Relaxed structures: MgHg2Hf3Ti3Ag3

A uniaxial stress strained MgHg2Hf3Ti3Ag3 along [010]. Positive strain is tensile. Indices refer to the conventional cell of the ordered crystal (Cmm2). On the tetragonal axes of the simpler crystal in which Hg and Mg aren't told apart, [010] is of the type <110>. The atoms and the rest of the lattice relaxed, so that the only stress is the imposed one.

MgHg2Hf3Ti3Ag3 (Cmm2), relaxed in r2SCAN:
{"group": "Cmm2", "cell": {"a": 4.35, "b": 13.083, "c": 8.068}, "sites": [["Ag", "2b", 0, 0.5, 0.2187], ["Ag", "4e", 0, 0.1692, 0.2122], ["Hf", "2a", 0, 0, 0.4729], ["Hf", "4e", 0, 0.333, 0.4729], ["Hg", "4e", 0, 0.3383, 0.9621], ["Mg", "2a", 0, 0, 0.9943], ["Ti", "2b", 0, 0.5, 0.7165], ["Ti", "4e", 0, 0.1655, 0.7183]]}

MgHg2Hf3Ti3Ag3 (Cmm2), -0.5% uniaxial strain along [010], relaxed in r2SCAN:
{"group": "Cmm2", "cell": {"a": 4.357, "b": 13.017, "c": 8.086}, "sites": [["Ag", "2b", 0, 0.5, 0.2186], ["Ag", "4e", 0, 0.1692, 0.2122], ["Hf", "2a", 0, 0, 0.4728], ["Hf", "4e", 0, 0.333, 0.4731], ["Hg", "4e", 0, 0.3383, 0.9621], ["Mg", "2a", 0, 0, 0.9941], ["Ti", "2b", 0, 0.5, 0.7165], ["Ti", "4e", 0, 0.1655, 0.7183]]}

MgHg2Hf3Ti3Ag3 (Cmm2), -0.5% uniaxial strain along [010], relaxed in PBEsol:
{"group": "Cmm2", "cell": {"a": 4.297, "b": 12.882, "c": 8.062}, "sites": [["Ag", "2b", 0, 0.5, 0.2181], ["Ag", "4e", 0, 0.169, 0.2129], ["Hf", "2a", 0, 0, 0.4725], ["Hf", "4e", 0, 0.3331, 0.4724], ["Hg", "4e", 0, 0.3374, 0.9633], ["Mg", "2a", 0, 0, 0.9926], ["Ti", "2b", 0, 0.5, 0.7166], ["Ti", "4e", 0, 0.1654, 0.7182]]}

MgHg2Hf3Ti3Ag3 (Cmm2), -0.5% uniaxial strain along [010], relaxed in HSE06:
{"group": "Cmm2", "cell": {"a": 4.394, "b": 13.11, "c": 8.025}, "sites": [["Ag", "2b", 0, 0.5, 0.2165], ["Ag", "4e", 0, 0.1688, 0.211], ["Hf", "2a", 0, 0, 0.4756], ["Hf", "4e", 0, 0.3332, 0.4753], ["Hg", "4e", 0, 0.3369, 0.9619], ["Mg", "2a", 0, 0, 0.9931], ["Ti", "2b", 0, 0.5, 0.7163], ["Ti", "4e", 0, 0.1654, 0.7177]]}

MgHg2Hf3Ti3Ag3 (Cmm2), +0.5% uniaxial strain along [010], relaxed in r2SCAN:
{"group": "Cmm2", "cell": {"a": 4.342, "b": 13.148, "c": 8.05}, "sites": [["Ag", "2b", 0, 0.5, 0.2187], ["Ag", "4e", 0, 0.1692, 0.2121], ["Hf", "2a", 0, 0, 0.4729], ["Hf", "4e", 0, 0.333, 0.4728], ["Hg", "4e", 0, 0.3383, 0.9621], ["Mg", "2a", 0, 0, 0.9944], ["Ti", "2b", 0, 0.5, 0.7165], ["Ti", "4e", 0, 0.1655, 0.7184]]}

MgHg2Hf3Ti3Ag3 (Cmm2), +0.5% uniaxial strain along [010], relaxed in PBEsol:
{"group": "Cmm2", "cell": {"a": 4.287, "b": 13.011, "c": 8.021}, "sites": [["Ag", "2b", 0, 0.5, 0.2182], ["Ag", "4e", 0, 0.169, 0.2127], ["Hf", "2a", 0, 0, 0.4726], ["Hf", "4e", 0, 0.3332, 0.4722], ["Hg", "4e", 0, 0.3375, 0.9633], ["Mg", "2a", 0, 0, 0.9929], ["Ti", "2b", 0, 0.5, 0.7166], ["Ti", "4e", 0, 0.1654, 0.7183]]}

MgHg2Hf3Ti3Ag3 (Cmm2), +0.5% uniaxial strain along [010], relaxed in HSE06:
{"group": "Cmm2", "cell": {"a": 4.384, "b": 13.242, "c": 7.984}, "sites": [["Ag", "2b", 0, 0.5, 0.2163], ["Ag", "4e", 0, 0.1687, 0.2109], ["Hf", "2a", 0, 0, 0.4757], ["Hf", "4e", 0, 0.3332, 0.475], ["Hg", "4e", 0, 0.3368, 0.962], ["Mg", "2a", 0, 0, 0.9933], ["Ti", "2b", 0, 0.5, 0.7164], ["Ti", "4e", 0, 0.1655, 0.7178]]}

MgHg2Hf3Ti3Ag3 (Cmm2), +1% uniaxial strain along [010], relaxed in r2SCAN:
{"group": "Cmm2", "cell": {"a": 4.336, "b": 13.213, "c": 8.033}, "sites": [["Ag", "2b", 0, 0.5, 0.2188], ["Ag", "4e", 0, 0.1691, 0.212], ["Hf", "2a", 0, 0, 0.473], ["Hf", "4e", 0, 0.3331, 0.4727], ["Hg", "4e", 0, 0.3384, 0.9622], ["Mg", "2a", 0, 0, 0.9945], ["Ti", "2b", 0, 0.5, 0.7166], ["Ti", "4e", 0, 0.1656, 0.7184]]}

MgHg2Hf3Ti3Ag3 (Cmm2), +1% uniaxial strain along [010], relaxed in PBEsol:
{"group": "Cmm2", "cell": {"a": 4.283, "b": 13.076, "c": 7.998}, "sites": [["Ag", "2b", 0, 0.5, 0.2182], ["Ag", "4e", 0, 0.1689, 0.2126], ["Hf", "2a", 0, 0, 0.4726], ["Hf", "4e", 0, 0.3332, 0.4721], ["Hg", "4e", 0, 0.3375, 0.9633], ["Mg", "2a", 0, 0, 0.993], ["Ti", "2b", 0, 0.5, 0.7167], ["Ti", "4e", 0, 0.1654, 0.7183]]}

MgHg2Hf3Ti3Ag3 (Cmm2), +1% uniaxial strain along [010], relaxed in HSE06:
{"group": "Cmm2", "cell": {"a": 4.379, "b": 13.308, "c": 7.966}, "sites": [["Ag", "2b", 0, 0.5, 0.2163], ["Ag", "4e", 0, 0.1687, 0.2109], ["Hf", "2a", 0, 0, 0.4758], ["Hf", "4e", 0, 0.3332, 0.4749], ["Hg", "4e", 0, 0.3368, 0.9621], ["Mg", "2a", 0, 0, 0.9934], ["Ti", "2b", 0, 0.5, 0.7165], ["Ti", "4e", 0, 0.1656, 0.7178]]}

MgHg2Hf3Ti3Ag3 (Cmm2), +1% uniaxial strain along [010], other dimensions held, relaxed in r2SCAN:
{"group": "Cmm2", "cell": {"a": 4.35, "b": 13.213, "c": 8.067}, "sites": [["Ag", "2b", 0, 0.5, 0.2192], ["Ag", "4e", 0, 0.1692, 0.2124], ["Hf", "2a", 0, 0, 0.4731], ["Hf", "4e", 0, 0.3331, 0.4728], ["Hg", "4e", 0, 0.3384, 0.9619], ["Mg", "2a", 0, 0, 0.9946], ["Ti", "2b", 0, 0.5, 0.7162], ["Ti", "4e", 0, 0.1656, 0.718]]}

MgHg2Hf3Ti3Ag3 (Cmm2), +1% uniaxial strain along [010], other dimensions held, relaxed in PBEsol:
{"group": "Cmm2", "cell": {"a": 4.291, "b": 13.076, "c": 8.042}, "sites": [["Ag", "2b", 0, 0.5, 0.2187], ["Ag", "4e", 0, 0.169, 0.213], ["Hf", "2a", 0, 0, 0.4727], ["Hf", "4e", 0, 0.3332, 0.4722], ["Hg", "4e", 0, 0.3375, 0.9632], ["Mg", "2a", 0, 0, 0.9931], ["Ti", "2b", 0, 0.5, 0.7162], ["Ti", "4e", 0, 0.1655, 0.7179]]}

MgHg2Hf3Ti3Ag3 (Cmm2), +1% uniaxial strain along [010], other dimensions held, relaxed in HSE06:
{"group": "Cmm2", "cell": {"a": 4.389, "b": 13.308, "c": 8.004}, "sites": [["Ag", "2b", 0, 0.5, 0.2167], ["Ag", "4e", 0, 0.1688, 0.2112], ["Hf", "2a", 0, 0, 0.4759], ["Hf", "4e", 0, 0.3332, 0.4751], ["Hg", "4e", 0, 0.3368, 0.9618], ["Mg", "2a", 0, 0, 0.9934], ["Ti", "2b", 0, 0.5, 0.7161], ["Ti", "4e", 0, 0.1656, 0.7174]]}
